Monoclinic Na2In3Br5 from first principles

This crystal was derived from Na2Tl3Br5 (C2/m) by replacing Tl by In.

The geometry is from r2SCAN (our DFT code, 500 eV cutoff) under symmetry constraints. Single-point runs followed with G0W0@r2SCAN (VASP). Values from PBEsol (our DFT code) follow a separate relaxation.

Computing times, on virtual CPUs of a shared AMD EPYC server
Method | k-points | One run
r2SCAN (our DFT code) | 6×6×6 | 2 min on 1 CPU
PBEsol (our DFT code) | 6×6×6 | 92 s on 1 CPU
LAK (VASP) | 6×6×6 | not given
HSE06 (our DFT code) | 3×3×3 | 34 s on 2 CPUs
HSE12s (our DFT code) | 3×3×3 | 34 s on 2 CPUs
G0W0@r2SCAN (VASP) | 3×3×3 | not given
evGW0@r2SCAN (VASP) | 2×2×2 | not given
One run is the wall time to compute the 10-atom cell from scratch, at fixed geometry with those k-points, plus any analysis of its bands, orbitals and charges, which differs between methods.

The G0W0@r2SCAN k-mesh misses a band edge, which was reached by a step of 0.11 eV along the r2SCAN bands. The formation energy's elemental references include the Br2 molecule.

The crystal is monoclinic (C2/m). Its primitive cell in POSCAR format:
Na2In3Br5
1.0
0 -4.4418 0
-7.2978 2.2209 0.0994
-1.5913 2.2209 -9.887
Na Br In
2 5 3
Direct
0.6034 0.7954 0.4114
0.3966 0.2046 0.5886
0 0.5 0.5
0.8034 0.9358 0.6709
0.1966 0.0642 0.3291
0.5824 0.3026 0.8621
0.4176 0.6974 0.1379
0 0 0
0.7944 0.3808 0.2079
0.2056 0.6192 0.7921

At 0 K, r2SCAN finds no imaginary vibration at the zone centre.

Property | r2SCAN | G0W0@r2SCAN | PBEsol
Band gap (eV) | 2.16 | 3.22 | 1.69
Formation energy (eV/atom) | −1.230 | n/a | −1.069
Volume per atom (Å³) | 32.12 | n/a | 30.88
Mean static permittivity | 22.6 | n/a | 17.9
Bulk modulus (GPa) | n/a | n/a | 18
Harmonic-mean hole mass (m_e) | 1.17 | n/a | 0.98

In r2SCAN the valence edge is mainly Br p and In s; the conduction edge is mainly In p. The self-consistent evGW0@r2SCAN in the program VASP gives a band gap of 3.35 eV. GAM in the program VASP disagrees on the volume per atom, giving 36.08 Å³.